Computed properties of Li2Au3F6 (C2/m)

Li2Au3F6 was derived from Li2Cu3F6 (C2/m; itself made from Li2Ag3F6 by substitution) by replacing Cu by Au.

The geometry is from PBE (VASP, 520 eV cutoff) under symmetry constraints. Values from the machine-learned potential SevenNet-0 follow a separate relaxation.

Computing times, on virtual CPUs of a shared server
Method | k-points | One run
PBE (VASP) | 8×8×4 | 3.4 min on 4 CPUs
SevenNet-0 | n/a | under 1 s on 1 CPU
One run is the wall time to compute the 11-atom cell from scratch, at fixed geometry with those k-points, plus any analysis of its bands, orbitals and charges, which differs between methods.

A machine-learned potential finds that this structure, once disturbed, distorts and gains at least 178 meV per atom. The density of states is a broadened average over interpolated bands, and can be 20% or more from the value at the Fermi level itself. The orbitals' densities at the program's own Fermi level add up to more than the PBE density of states. Two such values in three are over 10% too low, and some by half. A review of the runs doubts the density of states, as the average over energy may be far from the value at the Fermi level itself, and can even change the other way.

data_Li2Au3F6
_symmetry_space_group_name_H-M 'C2/m'
_symmetry_Int_Tables_number 12
_cell_length_a 6.137
_cell_length_b 5.686
_cell_length_c 9.423
_cell_angle_alpha 90
_cell_angle_beta 98.51
_cell_angle_gamma 90
loop_
_atom_site_label
_atom_site_fract_x
_atom_site_fract_y
_atom_site_fract_z
Li1 0.6337 0 0.2212
F1 0.446 0.273 0.1771
F2 0.3352 0 0.5856
Au1 0 0 0
Au2 0.1282 0 0.3868

At 0 K, SevenNet-0 finds it unstable, with imaginary vibration at the zone centre (down to 192i cm⁻¹).

Property | Method and value
Formation energy (eV/atom) | PBE gives −1.317, SevenNet-0 gives −1.357
Volume per atom (Å³) | PBE gives 14.78, SevenNet-0 gives 16.19
Density of states within 0.4 eV of E_F (states/eV per atom) | PBE gives 0.39

It has no band gap in PBE, and the states at the Fermi level are mainly Au d and F p. Local-orbital PBEsol in the program SIESTA disagrees on the volume per atom, giving 12.69 Å³.